Relaxed structures: ZnSnTe3

Films of ZnSnTe3 with (11-20) faces were cut to different thicknesses. Each has the bulk's composition, and bare surfaces. Indices refer to the conventional cell of the ordered crystal (R3m). The in-plane lattice was held at the bulk's, and all atoms relaxed.

ZnSnTe3 (R3m), relaxed in PBEsol (GPAW):
{"group": "R3m", "cell": {"a": 4.179, "c": 26.861}, "sites": [["Sn", "3a", 0, 0, 0.3983], ["Te", "3a", 0, 0, 0.2175], ["Te", "3a", 0, 0, 0.7947], ["Te", "3a", 0, 0, 0.994], ["Zn", "3a", 0, 0, 0.5955]]}

The (11-20) surface of ZnSnTe3 (R3m), 4.2 Å film, relaxed in PBEsol (GPAW):
10
Lattice="9.273 0.002 0 -1.8853 6.9892 0 0 0 15.0995" pbc="T T F"
Te -0.922 4.06 6.303
Te 3.201 1.322 6.366
Sn 7.286 0.841 6.671
Te 4.111 5.069 6.699
Zn 0.158 6.184 7.518
Zn 1.101 2.69 7.581
Te 5.053 1.575 8.4
Sn 6.343 4.336 8.428
Te 2.258 4.817 8.734
Te 0.02 0.566 8.796

The (11-20) surface of ZnSnTe3 (R3m), 6.3 Å film, relaxed in PBEsol (GPAW):
15
Lattice="9.273 0.002 0 -1.8853 6.9892 0 0 0 17.199" pbc="T T F"
Te 2.61 1.592 6.106
Sn 7.079 0.839 6.392
Te -0.718 3.923 6.534
Te 4.208 5.063 6.568
Zn -0.167 6.361 6.724
Te 8.987 0.236 8.599
Te 5.396 1.663 8.599
Zn 2.488 2.196 8.599
Sn 6.567 4.345 8.599
Te 2.251 4.941 8.599
Zn -0.167 6.361 10.475
Te 4.208 5.063 10.631
Te -0.718 3.923 10.665
Sn 7.079 0.839 10.807
Te 2.61 1.592 11.093

The (11-20) surface of ZnSnTe3 (R3m), 8.4 Å film, relaxed in PBEsol (GPAW):
20
Lattice="9.273 0.002 0 -1.8853 6.9892 0 0 0 19.2984" pbc="T T F"
Te 3.224 1.391 6.19
Te -1.06 4.062 6.171
Sn 7.376 0.717 6.432
Te 4.053 5.091 6.54
Zn 0.181 6.216 7.184
Zn 1.064 2.716 7.323
Te 5.278 1.523 8.243
Sn 6.276 4.356 8.374
Te 2.041 4.869 8.504
Te 0.175 0.517 8.582
Te -0.767 4.012 10.716
Te 2.984 1.375 10.794
Sn 7.218 0.861 10.924
Te 4.336 5.018 11.056
Zn 0.122 6.211 11.976
Zn 1.123 2.722 12.114
Te 4.995 1.596 12.758
Sn 6.434 4.212 12.867
Te -0.117 0.567 13.127
Te 2.281 4.886 13.109
